Relaxed structures: Pb2Ta2O7

In Pb2Ta2O7, one O atom in 28 (4-fold site) was replaced by N or F. All runs used one cell of 44 atoms, in which the atoms and the lattice relaxed.

N substituting for O (4-fold site) in Pb2Ta2O7 (Fd-3m), 1 in 28, spin-polarized, relaxed in PBE (Quantum ESPRESSO):
{"group": "P-4m2", "cell": {"a": 7.646, "c": 10.794}, "sites": [["N", "1a", 0, 0, 0], ["O", "1c", 0.5, 0.5, 0.5], ["O", "2e", 0, 0, 0.3167], ["O", "2f", 0.5, 0.5, 0.1856], ["O", "2g", 0, 0.5, 0.2413], ["O", "2g", 0, 0.5, 0.564], ["O", "2g", 0, 0.5, 0.9333], ["O", "4h", 0.3157, 0.3157, 0], ["O", "4i", 0.1852, 0.1852, 0.5], ["O", "8l", 0.1849, 0.3156, 0.7494], ["Pb", "4j", 0, 0.2437, 0.1263], ["Pb", "4k", 0.2512, 0.5, 0.3732], ["Ta", "4j", 0, 0.2507, 0.6245], ["Ta", "4k", 0.2496, 0.5, 0.8755]]}

F substituting for O (4-fold site) in Pb2Ta2O7 (Fd-3m), 1 in 28, relaxed in PBE (Quantum ESPRESSO):
{"group": "P-4m2", "cell": {"a": 7.646, "c": 10.84}, "sites": [["F", "1a", 0, 0, 0], ["O", "1c", 0.5, 0.5, 0.5], ["O", "2e", 0, 0, 0.3149], ["O", "2f", 0.5, 0.5, 0.1856], ["O", "2g", 0, 0.5, 0.2448], ["O", "2g", 0, 0.5, 0.5647], ["O", "2g", 0, 0.5, 0.936], ["O", "4h", 0.3142, 0.3142, 0], ["O", "4i", 0.1861, 0.1861, 0.5], ["O", "8l", 0.1862, 0.3135, 0.7501], ["Pb", "4j", 0, 0.2584, 0.1315], ["Pb", "4k", 0.2517, 0.5, 0.378], ["Ta", "4j", 0, 0.2501, 0.6252], ["Ta", "4k", 0.2503, 0.5, 0.8753]]}
